Relaxed structures: Ga2NAs

One point defect at a time was put into Ga2NAs: Ga-on-As antisite; N interstitial. The perfect cell has 32 atoms. Its lattice was held, and the atoms relaxed.

A neutral Ga-on-As antisite in Ga2NAs (P-4m2), 32-atom cell, spin-polarized, relaxed in PBEsol (VASP):
{"group": "I-42m", "cell": {"a": 10.171, "c": 10.149}, "sites": [["As", "2b", 0, 0, 0.5], ["As", "4c", 0, 0.5, 0], ["As", "8i", 0.2303, 0.2303, 0.9984], ["Ga", "2a", 0, 0, 0], ["Ga", "8i", 0.1154, 0.1154, 0.1785], ["Ga", "8i", 0.1345, 0.1345, 0.642], ["Ga", "16j", 0.1206, 0.3725, 0.8482], ["N", "16j", 0.0016, 0.2524, 0.7395]]}

A neutral N interstitial in Ga2NAs (P-4m2), 32-atom cell, spin-polarized, relaxed in PBEsol (VASP):
{"group": "I222", "cell": {"a": 10.149, "b": 10.171, "c": 10.171}, "sites": [["As", "8k", 0.2363, 0.2575, 0.4995], ["As", "8k", 0.2478, 0.499, 0.2446], ["Ga", "8k", 0.0953, 0.3564, 0.6568], ["Ga", "8k", 0.0962, 0.1218, 0.3731], ["Ga", "8k", 0.1041, 0.1171, 0.8825], ["Ga", "8k", 0.1042, 0.3702, 0.1149], ["N", "2a", 0, 0, 0], ["N", "2c", 0, 0, 0.5], ["N", "2d", 0, 0.5, 0], ["N", "4j", 0, 0.5, 0.4352], ["N", "8k", 0.003, 0.2366, 0.2298]]}
